Relaxed structures: TaNb2W2Mo

In TaNb2W2Mo, every Mo atom was replaced by Ti, V or Ru. Each began in the structure of TaNb2W2Mo, and the atoms and the lattice relaxed within its symmetry.

TaNb2W2Mo (Cmmm), relaxed in GAM (VASP):
{"group": "Cmmm", "cell": {"a": 3.229, "b": 4.588, "c": 13.67}, "sites": [["Mo", "2b", 0, 0.5, 0], ["Nb", "4k", 0, 0, 0.1662], ["Ta", "2d", 0, 0, 0.5], ["W", "4l", 0, 0.5, 0.3336]]}

TaNb2W2Mo (Cmmm), relaxed in r2SCAN+SOC (our DFT code):
{"group": "Cmmm", "cell": {"a": 3.22, "b": 4.593, "c": 13.583}, "sites": [["Mo", "2b", 0, 0.5, 0], ["Nb", "4k", 0, 0, 0.1657], ["Ta", "2d", 0, 0, 0.5], ["W", "4l", 0, 0.5, 0.3335]]}

TaNb2W2Mo (Cmmm), relaxed in HSE06 (our DFT code):
{"group": "Cmmm", "cell": {"a": 3.209, "b": 4.602, "c": 13.487}, "sites": [["Mo", "2b", 0, 0.5, 0], ["Nb", "4k", 0, 0, 0.1648], ["Ta", "2d", 0, 0, 0.5], ["W", "4l", 0, 0.5, 0.3328]]}

TaNb2W2Ti (Cmmm), relaxed in PBEsol (our DFT code):
{"group": "Cmmm", "cell": {"a": 3.199, "b": 4.545, "c": 13.754}, "sites": [["Nb", "4k", 0, 0, 0.1709], ["Ta", "2d", 0, 0, 0.5], ["Ti", "2b", 0, 0.5, 0], ["W", "4l", 0, 0.5, 0.3353]]}

TaNb2W2Ti (Cmmm), relaxed in GAM (VASP):
{"group": "Cmmm", "cell": {"a": 3.229, "b": 4.601, "c": 13.899}, "sites": [["Nb", "4k", 0, 0, 0.1719], ["Ta", "2d", 0, 0, 0.5], ["Ti", "2b", 0, 0.5, 0], ["W", "4l", 0, 0.5, 0.3362]]}

TaNb2W2Ti (Cmmm), relaxed in r2SCAN+SOC (our DFT code):
{"group": "Cmmm", "cell": {"a": 3.221, "b": 4.588, "c": 13.855}, "sites": [["Nb", "4k", 0, 0, 0.1723], ["Ta", "2d", 0, 0, 0.5], ["Ti", "2b", 0, 0.5, 0], ["W", "4l", 0, 0.5, 0.3364]]}

TaNb2W2Ti (Cmmm), relaxed in HSE06 (our DFT code):
{"group": "Cmmm", "cell": {"a": 3.203, "b": 4.589, "c": 13.854}, "sites": [["Nb", "4k", 0, 0, 0.172], ["Ta", "2d", 0, 0, 0.5], ["Ti", "2b", 0, 0.5, 0], ["W", "4l", 0, 0.5, 0.3359]]}

TaNb2W2V (Cmmm), relaxed in PBEsol (our DFT code):
{"group": "Cmmm", "cell": {"a": 3.192, "b": 4.548, "c": 13.312}, "sites": [["Nb", "4k", 0, 0, 0.1597], ["Ta", "2d", 0, 0, 0.5], ["V", "2b", 0, 0.5, 0], ["W", "4l", 0, 0.5, 0.3302]]}

TaNb2W2V (Cmmm), relaxed in GAM (VASP):
{"group": "Cmmm", "cell": {"a": 3.217, "b": 4.571, "c": 13.577}, "sites": [["Nb", "4k", 0, 0, 0.1621], ["Ta", "2d", 0, 0, 0.5], ["V", "2b", 0, 0.5, 0], ["W", "4l", 0, 0.5, 0.3317]]}

TaNb2W2V (Cmmm), relaxed in r2SCAN+SOC (our DFT code):
{"group": "Cmmm", "cell": {"a": 3.213, "b": 4.58, "c": 13.415}, "sites": [["Nb", "4k", 0, 0, 0.1601], ["Ta", "2d", 0, 0, 0.5], ["V", "2b", 0, 0.5, 0], ["W", "4l", 0, 0.5, 0.3309]]}

TaNb2W2V (Cmmm), relaxed in HSE06 (our DFT code):
{"group": "Cmmm", "cell": {"a": 3.201, "b": 4.608, "c": 13.257}, "sites": [["Nb", "4k", 0, 0, 0.1582], ["Ta", "2d", 0, 0, 0.5], ["V", "2b", 0, 0.5, 0], ["W", "4l", 0, 0.5, 0.3299]]}

TaNb2W2Ru (Cmmm), relaxed in PBEsol (our DFT code):
{"group": "Cmmm", "cell": {"a": 3.191, "b": 4.54, "c": 13.354}, "sites": [["Nb", "4k", 0, 0, 0.1604], ["Ru", "2b", 0, 0.5, 0], ["Ta", "2d", 0, 0, 0.5], ["W", "4l", 0, 0.5, 0.3296]]}

TaNb2W2Ru (Cmmm), relaxed in GAM (VASP):
{"group": "Cmmm", "cell": {"a": 3.218, "b": 4.584, "c": 13.491}, "sites": [["Nb", "4k", 0, 0, 0.1617], ["Ru", "2b", 0, 0.5, 0], ["Ta", "2d", 0, 0, 0.5], ["W", "4l", 0, 0.5, 0.3305]]}

TaNb2W2Ru (Cmmm), relaxed in r2SCAN+SOC (our DFT code):
{"group": "Cmmm", "cell": {"a": 3.212, "b": 4.583, "c": 13.4}, "sites": [["Nb", "4k", 0, 0, 0.1605], ["Ru", "2b", 0, 0.5, 0], ["Ta", "2d", 0, 0, 0.5], ["W", "4l", 0, 0.5, 0.3299]]}

TaNb2W2Ru (Cmmm), relaxed in HSE06 (our DFT code):
{"group": "Cmmm", "cell": {"a": 3.201, "b": 4.584, "c": 13.324}, "sites": [["Nb", "4k", 0, 0, 0.1597], ["Ru", "2b", 0, 0.5, 0], ["Ta", "2d", 0, 0, 0.5], ["W", "4l", 0, 0.5, 0.3288]]}
